Relaxed structures: Ca3Fe2O5Br2

Biaxial strain was applied to Ca3Fe2O5Br2 in the (001) plane. Positive strain is tensile. The atoms and the rest of the lattice relaxed, so that the only stress is the imposed one.

Ca3Fe2O5Br2 (I4/mmm), spin-polarized, unstable to distortion according to a learned potential, relaxed in r2SCAN+D3(BJ) (VASP):
{"group": "I4/mmm", "cell": {"a": 3.856, "c": 25.055}, "sites": [["Br", "4e", 0, 0, 0.3034], ["Ca", "2a", 0, 0, 0], ["Ca", "4e", 0, 0, 0.1415], ["Fe", "4e", 0, 0, 0.4241], ["O", "2b", 0, 0, 0.5], ["O", "8g", 0, 0.5, 0.0847]]}

Ca3Fe2O5Br2 (I4/mmm), spin-polarized, unstable to distortion according to a learned potential, relaxed in rev-vdW-DF2 (VASP) (doubtful):
{"group": "I4/mmm", "cell": {"a": 3.832, "c": 24.746}, "sites": [["Br", "4e", 0, 0, 0.3051], ["Ca", "2a", 0, 0, 0], ["Ca", "4e", 0, 0, 0.1386], ["Fe", "4e", 0, 0, 0.425], ["O", "2b", 0, 0, 0.5], ["O", "8g", 0, 0.5, 0.0812]]}

Ca3Fe2O5Br2 (I4/mmm), -1.5% biaxial strain in the (001) plane, spin-polarized, relaxed in r2SCAN+D3(BJ) (VASP):
{"group": "I4/mmm", "cell": {"a": 3.798, "c": 25.431}, "sites": [["Br", "4e", 0, 0, 0.304], ["Ca", "2a", 0, 0, 0], ["Ca", "4e", 0, 0, 0.1408], ["Fe", "4e", 0, 0, 0.4247], ["O", "2b", 0, 0, 0.5], ["O", "8g", 0, 0.5, 0.0837]]}

Ca3Fe2O5Br2 (I4/mmm), -1.5% biaxial strain in the (001) plane, spin-polarized, relaxed in rev-vdW-DF2 (VASP):
{"group": "I4/mmm", "cell": {"a": 3.774, "c": 25.379}, "sites": [["Br", "4e", 0, 0, 0.3049], ["Ca", "2a", 0, 0, 0], ["Ca", "4e", 0, 0, 0.1389], ["Fe", "4e", 0, 0, 0.4256], ["O", "2b", 0, 0, 0.5], ["O", "8g", 0, 0.5, 0.0817]]}

Ca3Fe2O5Br2 (I4/mmm), -3% biaxial strain in the (001) plane, spin-polarized, relaxed in r2SCAN+D3(BJ) (VASP):
{"group": "I4/mmm", "cell": {"a": 3.74, "c": 25.857}, "sites": [["Br", "4e", 0, 0, 0.3043], ["Ca", "2a", 0, 0, 0], ["Ca", "4e", 0, 0, 0.1404], ["Fe", "4e", 0, 0, 0.4255], ["O", "2b", 0, 0, 0.5], ["O", "8g", 0, 0.5, 0.0835]]}

Ca3Fe2O5Br2 (I4/mmm), -3% biaxial strain in the (001) plane, spin-polarized, relaxed in rev-vdW-DF2 (VASP):
{"group": "I4/mmm", "cell": {"a": 3.717, "c": 25.916}, "sites": [["Br", "4e", 0, 0, 0.3049], ["Ca", "2a", 0, 0, 0], ["Ca", "4e", 0, 0, 0.139], ["Fe", "4e", 0, 0, 0.4262], ["O", "2b", 0, 0, 0.5], ["O", "8g", 0, 0.5, 0.0819]]}

Ca3Fe2O5Br2 (I4/mmm), -4.5% biaxial strain in the (001) plane, spin-polarized, relaxed in r2SCAN+D3(BJ) (VASP):
{"group": "I4/mmm", "cell": {"a": 3.682, "c": 26.286}, "sites": [["Br", "4e", 0, 0, 0.3046], ["Ca", "2a", 0, 0, 0], ["Ca", "4e", 0, 0, 0.1401], ["Fe", "4e", 0, 0, 0.4262], ["O", "2b", 0, 0, 0.5], ["O", "8g", 0, 0.5, 0.0832]]}

Ca3Fe2O5Br2 (I4/mmm), -4.5% biaxial strain in the (001) plane, spin-polarized, relaxed in rev-vdW-DF2 (VASP):
{"group": "I4/mmm", "cell": {"a": 3.659, "c": 26.416}, "sites": [["Br", "4e", 0, 0, 0.305], ["Ca", "2a", 0, 0, 0], ["Ca", "4e", 0, 0, 0.1389], ["Fe", "4e", 0, 0, 0.4267], ["O", "2b", 0, 0, 0.5], ["O", "8g", 0, 0.5, 0.082]]}

Ca3Fe2O5Br2 (I4/mmm), -4.5% biaxial strain in the (001) plane, other dimensions held, spin-polarized, relaxed in r2SCAN+D3(BJ) (VASP):
{"group": "I4/mmm", "cell": {"a": 3.682, "c": 25.058}, "sites": [["Br", "4e", 0, 0, 0.2995], ["Ca", "2a", 0, 0, 0], ["Ca", "4e", 0, 0, 0.1448], ["Fe", "4e", 0, 0, 0.4233], ["O", "2b", 0, 0, 0.5], ["O", "8g", 0, 0.5, 0.086]]}

Ca3Fe2O5Br2 (I4/mmm), -4.5% biaxial strain in the (001) plane, other dimensions held, spin-polarized, relaxed in rev-vdW-DF2 (VASP) (doubtful):
{"group": "I4/mmm", "cell": {"a": 3.659, "c": 24.758}, "sites": [["Br", "4e", 0, 0, 0.2998], ["Ca", "2a", 0, 0, 0], ["Ca", "4e", 0, 0, 0.1434], ["Fe", "4e", 0, 0, 0.4242], ["O", "2b", 0, 0, 0.5], ["O", "8g", 0, 0.5, 0.0838]]}
